Crystal record: Ti2PdAg (Fm-3m)

Ti2PdAg was derived from Sc2PdAg (Fm-3m) by replacing Sc by Ti.

r2SCAN: meta-GGA DFT (our DFT code), gave the structure
HSE06: hybrid DFT (our DFT code), relaxed for itself
PBEsol: plane-wave DFT (our DFT code), relaxed for itself
PBEsol+SOC: plane-wave DFT (VASP), at the r2SCAN geometry

Computing times, on virtual CPUs of a shared AMD EPYC server
Method | k-points | One run
r2SCAN (our DFT code) | 10×10×10 | 38 s on 1 CPU
PBEsol (our DFT code) | 10×10×10 | 28 s on 1 CPU
PBEsol+SOC (VASP) | 10×10×10 | not given
r2SCAN+rVV10 (our DFT code) | 10×10×10 | 24 s on 1 CPU
HSEsol (our DFT code) | 8×8×8 | 66 s on 6 CPUs
HSE06 (our DFT code) | 8×8×8 | 73 s on 6 CPUs
One run is the wall time to compute the 4-atom cell from scratch, at fixed geometry with those k-points, plus any analysis of its bands, orbitals and charges, which differs between methods.

A machine-learned potential finds that this structure, once disturbed, distorts and gains at least 73 meV per atom. r2SCAN tends to overstate a metal's moments. The Fermi velocity is from interpolated bands, which at times puts it 10 to 20% too low. HSE06 tends to make a metal's bands too wide and its moments too large, so a GGA is often nearer to measurement. The density of states is a broadened average over interpolated bands, and can be 20% or more from the value at the Fermi level itself. The spins were started parallel, and another order may lie lower.

The crystal is cubic (Fm-3m). Its primitive cell in POSCAR format:
Ti2PdAg
1.0
0 3.2167 3.2167
3.2167 0 3.2167
3.2167 3.2167 0
Ti Pd Ag
2 1 1
Direct
0.25 0.25 0.25
0.75 0.75 0.75
0 0 0
0.5 0.5 0.5

Property | r2SCAN | HSE06 | PBEsol | PBEsol+SOC
Formation energy (eV/atom) | −0.162 | −0.215 | −0.157 | n/a
Spin moment per atom (μB) | 0.63 | 0.77 | 0.20 | 0.26
Volume per atom (Å³) | 16.64 | 16.88 | 16.04 | n/a
Density of states at E_F (states/eV per atom) | 0.98 | 0.41 | 1.53 | 1.57
Highest phonon at Γ (cm⁻¹) | 206 | 215 | 206 | n/a
Mean Fermi velocity (10⁵ m/s) | 3.2 | n/a | 2.4 | n/a

It has no band gap in r2SCAN, and the states at the Fermi level are mainly Ti d. It has none in HSEsol or HSE06 either. All-electron LDA in the program FLEUR disagrees on the spin moment per atom, giving 0.00 μB.

At 0 K, r2SCAN finds no imaginary vibration at the zone centre, though PBEsol finds it unstable against strain.